Computed properties of Hf2ZrTiPt4S16 (C2/m)

Hf2ZrTiPt4S16 was built from HfZrPt2S8 (P2/m; itself made from ZrS2 by substitution) by replacing 50% of the Zr by Ti in an ordered pattern.

Method
The geometry is from HSE06+D3 (VASP, 450 eV cutoff) under symmetry constraints. Values from r2SCAN+D3(BJ) (VASP) follow a separate relaxation.

Computing times, on virtual CPUs of a shared Intel Xeon server
Method | k-points | One run
HSE06+D3 (VASP) | 2×2×2 | 15 min on 16 CPUs
r2SCAN+D3(BJ) (VASP) | 3×3×3 | 5.3 min on 4 CPUs
mBJ (VASP) | 3×3×3 | 30 min on 4 CPUs
SOGGA11-X (VASP) | 2×2×2 | 10 min on 16 CPUs
One run is the wall time to compute the 24-atom cell from scratch, at fixed geometry with those k-points, plus any analysis of its bands, orbitals and charges, which differs between methods. Semilocal runs correct the energies, forces and stresses of HSE06+D3 (VASP) for a coarse k-mesh, and a single run's time leaves them out.

A machine-learned potential finds that this structure, once disturbed, distorts and gains at least 8 meV per atom. Spin-orbit coupling is left out of the properties listed below, though the crystal holds Pt. The formation energy's elemental references include the S8 molecule. HSE06+D3 (VASP): In tests on layered crystals, this functional mostly had a layer's own lattice within 1%, but put the layers 2 to 3% too far apart. The HSE06+D3 k-mesh is coarse, which can put its gap about 0.05 eV off.

Structure
data_Hf2ZrTiPt4S16
_symmetry_space_group_name_H-M 'C2/m'
_symmetry_Int_Tables_number 12
_cell_length_a 16.4
_cell_length_b 7.112
_cell_length_c 11.769
_cell_angle_alpha 90
_cell_angle_beta 134.16
_cell_angle_gamma 90
loop_
_atom_site_label
_atom_site_fract_x
_atom_site_fract_y
_atom_site_fract_z
S1 0.1769 0 0.2933
S2 0.6774 0 0.2936
S3 0.088 0.2613 0.4664
S4 0.4086 0.2503 0.0328
S5 0.331 0 0.219
S6 0.1771 0 0.7954
Ti1 0 0.5 0.5
Zr1 0 0 0.5
Hf1 0 0 0
Hf2 0 0.5 0
Pt1 0.2515 0.2496 0.2515

Stability
At 0 K, the machine-learned potential PET-OMat-S+D3(BJ) finds it unstable, with imaginary vibration at the zone centre (down to 119i cm⁻¹).

Properties
Method | Band gap (eV) | Formation energy (eV/atom) | Volume per atom (Å³)
HSE06+D3 | 1.39 | n/a | 20.52
r2SCAN+D3(BJ) | 0.82 | −1.067 | 20.14

In HSE06+D3 the gap is indirect; the valence edge is mainly S p. SOGGA11-X typically makes a semiconductor's gap 1.6 eV too wide. The hybrid SOGGA11-X in the program VASP disagrees on the band gap, giving 3.00 eV. The tight-binding model GFN1-xTB has no result, as it relaxes the crystal to another structure.